Tetragonal Ca2NiSn2O7 from first principles

The starting structure is that of Sr2MgGe2O7 (P-421m), with Mg replaced by Ni, Ge replaced by Sn, and Sr replaced by Ca.

Method
VASP relaxed the atoms and the lattice in PBE+U, with PBE PAW potentials (O, Ca_pv, Ni_pv, Sn_d), a 520 eV cutoff, Gaussian smearing of 0.05 eV, U = 6.2 eV on Ni d and 3×3×4 k-points along the computed cell's own vectors. r2SCAN was run once at that geometry, with no U, from the same starting spins. The spins are collinear and spin–orbit coupling is left out, so no moment has an orbital part. An atom's moment is the part within a sphere round it, so the atoms' moments needn't add up to the cell's. In a test, such moments on V to Ni lay typically 0.2 to 0.4 μB from measured ordered moments. In a test, a search of spin orders like the one below ended with antiparallel spins for three in four known antiferromagnets, and with parallel ones for seven in eight ferromagnets.

Computing times, on virtual CPUs of a shared server
Method | k-points | Work | Runs | Total CPU time
PBE+U (VASP) | 3×3×4 | 1 cell of 24 atoms, relaxed | 7 | 2.2 h
r2SCAN (VASP) | 3×3×4 | 1 cell of 24 atoms, fixed geometry | 1 | 64 min
A total includes any relaxation, mostly from another method's geometry, and further runs for band edges, spin states, other properties or references, whose cells and meshes can differ.

A machine-learned potential finds that the relaxed structure, once disturbed, distorts and gains about 95 meV per atom or more. The PBE+U formation energy is against the pure elements, each relaxed by the same method but with no U on Ni. It includes the fitted corrections of Wang et al. (2021) that the Materials Project uses: −0.687 eV for each O and −2.541 eV for each Ni. In a test on known compounds, such values lay typically 0.05 eV per atom from measured enthalpies, and over 0.18 in one case of ten. It doesn't show whether the crystal is stable against other compounds.

Structure
The crystal is tetragonal (P-421m). Its 24-atom cell in JSON:
{"lattice_angstrom": [[8.1952, 0.0, 0.0], [0.0, 8.1952, 0.0], [0.0, 0.0, 5.5747]], "species": ["O", "O", "O", "O", "O", "O", "O", "O", "O", "O", "O", "O", "O", "O", "Ca", "Ca", "Ca", "Ca", "Ni", "Ni", "Sn", "Sn", "Sn", "Sn"], "fractional": [[0.0, 0.5, 0.2129], [0.1046, 0.8516, 0.2254], [0.3516, 0.6046, 0.2254], [0.6484, 0.3954, 0.2254], [0.8954, 0.1484, 0.2254], [0.3637, 0.1363, 0.312], [0.6363, 0.8637, 0.312], [0.1363, 0.6363, 0.688], [0.8637, 0.3637, 0.688], [0.1484, 0.1046, 0.7746], [0.3954, 0.3516, 0.7746], [0.6046, 0.6484, 0.7746], [0.8516, 0.8954, 0.7746], [0.5, 0.0, 0.7871], [0.3406, 0.8406, 0.4735], [0.6594, 0.1594, 0.4735], [0.1594, 0.3406, 0.5265], [0.8406, 0.6594, 0.5265], [0.0, 0.0, 0.0], [0.5, 0.5, 0.0], [0.153, 0.653, 0.0364], [0.847, 0.347, 0.0364], [0.347, 0.153, 0.9636], [0.653, 0.847, 0.9636]]}

Spin moments in μB, in the same order of atoms:
PBE+U: 0.00 0.03 −0.03 −0.03 0.03 0.00 0.00 0.00 0.00 0.03 −0.03 −0.03 0.03 0.00 0.00 0.00 0.00 0.00 1.77 −1.77 0.00 0.00 0.00 0.00
r2SCAN: 0.00 0.07 −0.07 −0.07 0.07 0.00 0.00 0.00 0.00 0.07 −0.07 −0.07 0.07 0.00 0.00 0.00 0.00 0.00 1.64 −1.64 0.00 0.00 0.00 0.00

Results
Property | Method and value
Net spin moment of the 24-atom cell | PBE+U gives 0.00 μB, r2SCAN gives 0.00 μB
Formation energy | PBE+U gives −2.172 eV/atom
Volume | PBE+U gives 15.60 Å³ per atom

In PBE+U the state given has antiparallel spins that cancel, and a gap at the computed k-points. Its spins started with sizes of 3 μB on Ni. The crystal was first relaxed from a start with parallel spins, and one other pattern of signs was then tried at that geometry. That lay 2 meV per atom of Ni below the first state, so it was relaxed in its turn and is the one given. The first had parallel spins, with a net moment of 4.00 μB for this cell. So small a difference leaves the true order open. The relaxation kept the symmetry of the atoms and their starting spins. Any distortions of under 0.02 Å were then averaged out.